Relaxed structures: Ca3Bi3As2PS3

In Ca3Bi3As2PS3, a fraction x of the S atoms was replaced by Se. Every composition used one cell of 12 atoms with 3 of these sites, and the atoms and the lattice relaxed.

Ca3Bi3As2PSeS2 (P1), relaxed in PBEsol:
12
Lattice="-0.0006 7.1262 0.0012 6.1742 -3.5636 0.0038 -2.0628 -1.1887 -6.8566" pbc="T T T"
Ca 4.086 -4.699 -6.773
Ca 1.992 -1.194 -6.767
Ca 0.085 2.323 -6.775
S -0.015 -0.002 -5.273
Se 4.124 -0.017 -5.258
S 2.051 3.571 -5.269
Bi 4.116 -2.425 -3.301
Bi 2.08 1.215 -3.29
Bi -0.025 4.779 -3.312
As 2.053 -1.19 -1.758
As -0.014 2.399 -1.759
P 4.124 2.356 -1.793

Ca3Bi3As2PSeS2 (P1), relaxed in r2SCAN:
12
Lattice="-0.0002 7.192 0.0016 6.2305 -3.5961 0.0038 -2.0819 -1.2001 -6.9673" pbc="T T T"
Ca 4.129 -4.741 -6.865
Ca 2.011 -1.212 -6.857
Ca 0.081 2.347 -6.865
S -0.016 -0.004 -5.382
S 2.072 3.6 -5.378
Se 4.16 -0.013 -5.35
Bi 4.153 -2.442 -3.338
Bi 2.104 1.225 -3.324
Bi -0.03 4.821 -3.34
As 2.075 -1.2 -1.806
As -0.014 2.417 -1.807
P 4.158 2.381 -1.84

Ca3Bi3As2PSe2S (P1), relaxed in PBEsol:
12
Lattice="-0.0002 7.1615 -0.0021 6.2057 -3.581 0 -2.0673 -1.1915 -6.9008" pbc="T T T"
Ca 0.089 2.407 -6.857
Ca 4.052 2.403 -6.851
Ca 2.069 -1.229 -6.848
Se -0.005 0.003 -5.282
Se 4.152 -0.017 -5.284
S 2.065 3.593 -5.308
Bi 4.125 -2.428 -3.305
Bi 2.102 1.228 -3.312
Bi -0.024 4.789 -3.31
As 2.055 -1.169 -1.768
As 0.002 2.387 -1.769
P 4.148 2.37 -1.806

Ca3Bi3As2PSe2S (P1), relaxed in r2SCAN:
12
Lattice="-0.0007 7.2288 -0.0017 6.2629 -3.615 -0.0005 -2.0859 -1.203 -7.007" pbc="T T T"
Ca 2.088 -1.249 -6.934
Ca 0.085 2.432 -6.941
Ca 4.096 2.428 -6.942
Se -0.004 0.003 -5.375
Se 4.188 -0.012 -5.376
S 2.088 3.622 -5.42
Bi 4.169 -2.449 -3.344
Bi 2.121 1.234 -3.342
Bi -0.032 4.838 -3.341
P 4.185 2.397 -1.852
As 2.078 -1.184 -1.815
As -0.002 2.409 -1.817

Ca3Bi3As2PSe3 (Cm), relaxed in PBEsol:
{"group": "Cm", "cell": {"a": 7.197, "b": 12.466, "c": 7.348, "beta": 109.06}, "sites": [["As", "4b", 0.248, 0.3335, 0.7443], ["Bi", "2a", 0.0022, 0.5, 0.5229], ["Bi", "4b", 0.0102, 0.164, 0.5227], ["Ca", "2a", 0.0057, 0, 0.0025], ["Ca", "4b", 0.4982, 0.1643, 0.0018], ["P", "2a", 0.2465, 0, 0.739], ["Se", "2a", 0.246, 0.5, 0.2359], ["Se", "4b", 0.245, 0.1682, 0.236]]}

Ca3Bi3As2PSe3 (Cm), relaxed in r2SCAN:
{"group": "Cm", "cell": {"a": 7.264, "b": 12.582, "c": 7.451, "beta": 108.97}, "sites": [["As", "4b", 0.2471, 0.3334, 0.7415], ["Bi", "2a", 0.003, 0.5, 0.5255], ["Bi", "4b", 0.0109, 0.164, 0.5247], ["Ca", "2a", 0.0055, 0, 0.0048], ["Ca", "4b", 0.4997, 0.1647, 0.0048], ["P", "2a", 0.2456, 0, 0.7365], ["Se", "2a", 0.2453, 0.5, 0.2337], ["Se", "4b", 0.2443, 0.1677, 0.2337]]}
